Relaxed structures: InAl6P7

In InAl6P7, every In atom was replaced by Ga or Sb. Each began in the structure of InAl6P7, and the atoms and the lattice relaxed within its symmetry.

InAl6P7 (R3m), relaxed in r2SCAN (VASP):
{"group": "R3m", "cell": {"a": 3.91, "c": 67.163}, "sites": [["Al", "3a", 0, 0, 0.0021], ["Al", "3a", 0, 0, 0.1425], ["Al", "3a", 0, 0, 0.429], ["Al", "3a", 0, 0, 0.5694], ["Al", "3a", 0, 0, 0.7155], ["Al", "3a", 0, 0, 0.8559], ["In", "3a", 0, 0, 0.2853], ["P", "3a", 0, 0, 0.1072], ["P", "3a", 0, 0, 0.2474], ["P", "3a", 0, 0, 0.3937], ["P", "3a", 0, 0, 0.5341], ["P", "3a", 0, 0, 0.6802], ["P", "3a", 0, 0, 0.8206], ["P", "3a", 0, 0, 0.9671]]}

GaAl6P7 (R3m), relaxed in r2SCAN (VASP):
{"group": "R3m", "cell": {"a": 3.868, "c": 66.305}, "sites": [["Al", "3a", 0, 0, 0.1429], ["Al", "3a", 0, 0, 0.4286], ["Al", "3a", 0, 0, 0.5715], ["Al", "3a", 0, 0, 0.7142], ["Al", "3a", 0, 0, 0.8572], ["Al", "3a", 0, 0, 0.9999], ["Ga", "3a", 0, 0, 0.2857], ["P", "3a", 0, 0, 0.1071], ["P", "3a", 0, 0, 0.25], ["P", "3a", 0, 0, 0.3928], ["P", "3a", 0, 0, 0.5358], ["P", "3a", 0, 0, 0.6785], ["P", "3a", 0, 0, 0.8215], ["P", "3a", 0, 0, 0.9643]]}

SbAl6P7 (R3m), unstable to distortion according to a learned potential, relaxed in PBEsol (VASP):
{"group": "R3m", "cell": {"a": 3.872, "c": 69.776}, "sites": [["Al", "3a", 0, 0, 0.0059], ["Al", "3a", 0, 0, 0.1415], ["Al", "3a", 0, 0, 0.4296], ["Al", "3a", 0, 0, 0.5653], ["Al", "3a", 0, 0, 0.7177], ["Al", "3a", 0, 0, 0.8534], ["P", "3a", 0, 0, 0.1074], ["P", "3a", 0, 0, 0.2429], ["P", "3a", 0, 0, 0.3955], ["P", "3a", 0, 0, 0.5311], ["P", "3a", 0, 0, 0.6835], ["P", "3a", 0, 0, 0.8193], ["P", "3a", 0, 0, 0.9718], ["Sb", "3a", 0, 0, 0.2851]]}

GaAl6P7 (R3m), held on the lattice of InAl6P7, relaxed in r2SCAN (VASP):
{"group": "R3m", "cell": {"a": 3.911, "c": 67.155}, "sites": [["Al", "3a", 0, 0, 0.0001], ["Al", "3a", 0, 0, 0.1428], ["Al", "3a", 0, 0, 0.2858], ["Al", "3a", 0, 0, 0.4285], ["Al", "3a", 0, 0, 0.5714], ["Al", "3a", 0, 0, 0.8571], ["Ga", "3a", 0, 0, 0.7143], ["P", "3a", 0, 0, 0.0357], ["P", "3a", 0, 0, 0.1785], ["P", "3a", 0, 0, 0.3215], ["P", "3a", 0, 0, 0.4642], ["P", "3a", 0, 0, 0.6072], ["P", "3a", 0, 0, 0.75], ["P", "3a", 0, 0, 0.8928]]}

GaAl6P7 (R3m), held on the lattice of InAl6P7, relaxed in PBEsol (VASP):
{"group": "R3m", "cell": {"a": 3.908, "c": 67.066}, "sites": [["Al", "3a", 0, 0, 0.0001], ["Al", "3a", 0, 0, 0.1428], ["Al", "3a", 0, 0, 0.2858], ["Al", "3a", 0, 0, 0.4284], ["Al", "3a", 0, 0, 0.5715], ["Al", "3a", 0, 0, 0.8571], ["Ga", "3a", 0, 0, 0.7143], ["P", "3a", 0, 0, 0.0358], ["P", "3a", 0, 0, 0.1785], ["P", "3a", 0, 0, 0.3215], ["P", "3a", 0, 0, 0.4642], ["P", "3a", 0, 0, 0.6072], ["P", "3a", 0, 0, 0.7499], ["P", "3a", 0, 0, 0.8929]]}
